Relaxed structures: ScTi2Co3

Films of ScTi2Co3 were cut with (110) or (101) faces. Each has the bulk's composition, and bare surfaces. Indices refer to the conventional cell of the ordered crystal (P4/mmm). On the cubic axes of the simpler crystal in which Sc and Ti aren't told apart, (110) is of the type {110} and (101) is of the type {310}. The in-plane lattice was held at the bulk's, and all atoms relaxed.

ScTi2Co3 (P4/mmm), spin-polarized, relaxed in PBEsol:
{"group": "P4/mmm", "cell": {"a": 2.956, "c": 9.176}, "sites": [["Co", "1d", 0.5, 0.5, 0.5], ["Co", "2h", 0.5, 0.5, 0.1925], ["Sc", "1a", 0, 0, 0], ["Ti", "2g", 0, 0, 0.3377]]}

The (110) surface of ScTi2Co3 (P4/mmm), 8.4 Å film, spin-polarized, relaxed in r2SCAN (doubtful):
24
Lattice="9.2089 0 0 0 4.28 0 0 0 19.2698" pbc="T T F"
Sc 0 2.14 6.201
Ti 3.112 2.14 6.472
Ti 6.097 2.14 6.472
Co 1.751 0 6.604
Co 7.458 0 6.604
Co 4.604 0 6.695
Sc 0 0 8.519
Co 1.694 2.14 8.526
Co 7.515 2.14 8.526
Ti 3.087 0 8.583
Ti 6.122 0 8.583
Co 4.604 2.14 8.567
Co 1.694 0 10.743
Co 4.604 0 10.702
Co 7.515 0 10.743
Ti 3.087 2.14 10.687
Ti 6.122 2.14 10.687
Sc 0 2.14 10.75
Co 4.604 2.14 12.575
Co 1.751 2.14 12.666
Co 7.458 2.14 12.666
Ti 3.112 0 12.798
Ti 6.097 0 12.798
Sc 0 0 13.069

The (110) surface of ScTi2Co3 (P4/mmm), 8.4 Å film, spin-polarized, relaxed in PBEsol:
24
Lattice="9.1765 0 0 0 4.18 0 0 0 19.2698" pbc="T T F"
Sc 0 2.09 6.251
Ti 3.095 2.09 6.511
Ti 6.081 2.09 6.511
Co 1.759 0 6.719
Co 7.417 0 6.719
Co 4.588 0 6.774
Sc 0 0 8.542
Co 1.711 2.09 8.54
Co 7.466 2.09 8.54
Ti 3.08 0 8.601
Ti 6.096 0 8.601
Co 4.588 2.09 8.571
Co 1.711 0 10.73
Co 4.588 0 10.699
Co 7.466 0 10.73
Sc 0 2.09 10.728
Ti 3.08 2.09 10.668
Ti 6.096 2.09 10.668
Co 4.588 2.09 12.496
Co 1.759 2.09 12.551
Co 7.417 2.09 12.551
Ti 3.095 0 12.759
Ti 6.081 0 12.759
Sc 0 0 13.019

The (101) surface of ScTi2Co3 (P4/mmm), 11.3 Å film, spin-polarized, relaxed in r2SCAN (doubtful):
24
Lattice="9.6933 0 0 0 3.0264 0 0 0 23.3399" pbc="T T F"
Ti 5.635 0 6.565
Co 1.508 1.513 6.606
Sc 8.917 0 7.222
Co 4.047 1.513 7.562
Co 6.741 1.513 8.152
Ti 2.109 0 8.314
Co 0.266 1.513 9.263
Ti 4.943 0 9.355
Sc 7.89 0 10.179
Co 3.045 1.513 10.298
Ti 1.141 0 11.154
Co 5.807 1.513 11.187
Ti 3.997 0 12.186
Co 9.024 1.513 12.153
Co 2.093 1.513 13.042
Sc 6.941 0 13.161
Ti 0.195 0 13.985
Co 4.872 1.513 14.077
Ti 3.028 0 15.026
Co 8.09 1.513 15.188
Co 1.091 1.513 15.778
Sc 5.914 0 16.118
Co 3.63 1.513 16.734
Ti 9.196 0 16.775

The (101) surface of ScTi2Co3 (P4/mmm), 11.3 Å film, spin-polarized, relaxed in PBEsol:
24
Lattice="9.6408 0 0 0 2.9557 0 0 0 23.3399" pbc="T T F"
Ti 5.538 0 6.672
Co 1.281 1.478 6.849
Sc 8.844 0 7.254
Co 4.063 1.478 7.685
Co 6.657 1.478 8.25
Ti 2.105 0 8.353
Co 0.274 1.478 9.338
Ti 4.925 0 9.431
Sc 7.858 0 10.188
Co 3.029 1.478 10.337
Ti 1.138 0 11.148
Co 5.764 1.478 11.234
Co 8.986 1.478 12.105
Ti 3.972 0 12.192
Co 2.081 1.478 13.003
Sc 6.893 0 13.152
Ti 0.185 0 13.909
Co 4.836 1.478 14.002
Ti 3.005 0 14.987
Co 8.094 1.478 15.09
Co 1.047 1.478 15.655
Sc 5.906 0 16.086
Co 3.829 1.478 16.491
Ti 9.212 0 16.668
